Crystal record: Ni3Cu2Al5 (P4/mmm)

The starting structure is that of NiAl (Pm-3m), with 2/5 of the Ni replaced by Cu in one ordered arrangement.

Structure relaxed by PBE in the program Quantum ESPRESSO. Relaxed separately: the machine-learned potential PET-OMat-S.

Computing times, on virtual CPUs of a shared server
Method | k-points | One run
PBE (Quantum ESPRESSO) | 12×12×2 | 4.6 min on 8 CPUs
r2SCAN (GPAW) | 12×12×2 | not given
PET-OMat-S | n/a | under 1 s on 1 CPU
One run is the wall time to compute the 10-atom cell from scratch, at fixed geometry with those k-points, plus any analysis of its bands, orbitals and charges, which differs between methods.

The density of states is a broadened average over interpolated bands, and can be 20% or more from the value at the Fermi level itself. The properties listed below are for a state with no moment on Ni.

data_Ni3Cu2Al5
_symmetry_space_group_name_H-M 'P4/mmm'
_symmetry_Int_Tables_number 123
_cell_length_a 2.906
_cell_length_b 2.906
_cell_length_c 14.885
_cell_angle_alpha 90
_cell_angle_beta 90
_cell_angle_gamma 90
loop_
_atom_site_label
_atom_site_fract_x
_atom_site_fract_y
_atom_site_fract_z
Al1 0.5 0.5 0.308
Al2 0.5 0.5 0.0961
Al3 0.5 0.5 0.5
Ni1 0 0 0.4023
Ni2 0 0 0
Cu1 0 0 0.2017

Property | PBE | PET-OMat-S
Formation energy (eV/atom) | −0.477 | −0.488
Volume per atom (Å³) | 12.57 | 12.46
Bulk modulus (GPa) | n/a | 141
Density of states at E_F (states/eV per atom) | 0.28 | n/a
Shear modulus (GPa) | n/a | 60
Debye temperature from elasticity (K) | n/a | 461
Highest phonon at Γ (cm⁻¹) | n/a | 352

It has no band gap in PBE. The force field EAM has no result, as it relaxes the parent to another structure.

A sample of this composition has been made, with a cell that fits Pm-3m (Garcia-Galan et al., 2002).

At 0 K, PBE in the program VASP finds no imaginary vibration at the zone centre.